Relaxed structures: PbCaZr2O6

In PbCaZr2O6, every Ca atom was replaced by Mg, Fe or Ba. Each began in the structure of PbCaZr2O6, and the atoms and the lattice relaxed within its symmetry.

PbCaZr2O6 (P4/mmm), unstable to distortion according to a learned potential, relaxed in PBEsol (Quantum ESPRESSO):
{"group": "P4/mmm", "cell": {"a": 4.116, "c": 8.242}, "sites": [["Ca", "1d", 0.5, 0.5, 0.5], ["O", "1a", 0, 0, 0], ["O", "1b", 0, 0, 0.5], ["O", "4i", 0, 0.5, 0.2608], ["Pb", "1c", 0.5, 0.5, 0], ["Zr", "2g", 0, 0, 0.2531]]}

PbFeZr2O6 (P4/mmm), held on the lattice of PbCaZr2O6, spin-polarized, relaxed in PBEsol (Quantum ESPRESSO):
{"group": "P4/mmm", "cell": {"a": 4.116, "c": 8.242}, "sites": [["Fe", "1d", 0.5, 0.5, 0.5], ["O", "1a", 0, 0, 0], ["O", "1b", 0, 0, 0.5], ["O", "4i", 0, 0.5, 0.2622], ["Pb", "1c", 0.5, 0.5, 0], ["Zr", "2g", 0, 0, 0.2562]]}
